Computed properties of Mo3Ru2Ni (P-6m2)

The starting structure is that of Ru (P6_3/mmc), with 1/2 of the Ru replaced by Mo and 1/6 of the Ru replaced by Ni in one ordered arrangement.

Method
r2SCAN: meta-GGA DFT (our DFT code), gave the structure
HSE06: hybrid DFT (our DFT code), at the r2SCAN geometry
PBEsol: plane-wave DFT (our DFT code), relaxed for itself
MACE-MPA-0: machine-learned potential, relaxed for itself

Computing times, on virtual CPUs of a shared AMD EPYC server
Method | k-points | One run
r2SCAN (our DFT code) | 15×15×3 | 58 s on 1 CPU
r2SCAN (VASP) | 15×15×3 | not given
PBEsol (our DFT code) | 15×15×3 | 34 s on 1 CPU
r2SCAN+rVV10 (our DFT code) | 15×15×3 | 29 s on 1 CPU
HSE06 (our DFT code) | 14×14×3 | 66 s on 6 CPUs
HISS (our DFT code) | 14×14×3 | 68 s on 6 CPUs
MACE-MPA-0 | n/a | under 1 s on 1 CPU
One run is the wall time to compute the 6-atom cell from scratch, at fixed geometry with those k-points, plus any analysis of its bands, orbitals and charges, which differs between methods.

The properties listed below are for a state with no moment on Ni. HSE06 tends to make a metal's bands too wide and its moments too large, so a GGA is often nearer to measurement. The density of states is a broadened average over interpolated bands, and can be 20% or more from the value at the Fermi level itself.

Structure
The crystal is hexagonal (P-6m2). Its primitive cell in fractional coordinates:
a, b, c = 2.734, 2.734, 13.07 Å; α, β, γ = 90°, 90°, 120°
Ni 0.6667 0.3333 0
Mo 0.3333 0.6667 0.8398
Mo 0.3333 0.6667 0.1602
Mo 0.3333 0.6667 0.5
Ru 0.6667 0.3333 0.3289
Ru 0.6667 0.3333 0.6711

Properties
Property | r2SCAN | HSE06 | PBEsol | MACE-MPA-0
Formation energy (eV/atom) | 0.132 | n/a | 0.089 | 0.098
Volume per atom (Å³) | 14.10 | n/a | 13.89 | 14.41
Bulk modulus (GPa) | n/a | n/a | 282 | 274
Density of states at E_F (states/eV per atom) | 0.81 | 0.61 | 0.85 | n/a
Shear modulus (GPa) | n/a | n/a | 111 | 72
Debye temperature from elasticity (K) | n/a | n/a | 441 | 360
Highest phonon at Γ (cm⁻¹) | n/a | n/a | 253 | 174

It has no band gap in r2SCAN, and the states at the Fermi level are mainly Mo d and Ru d. It has none in HSE06 or HISS either.

Stability
At 0 K, PBEsol finds no imaginary vibration at the zone centre. In r2SCAN it is unstable against its elements.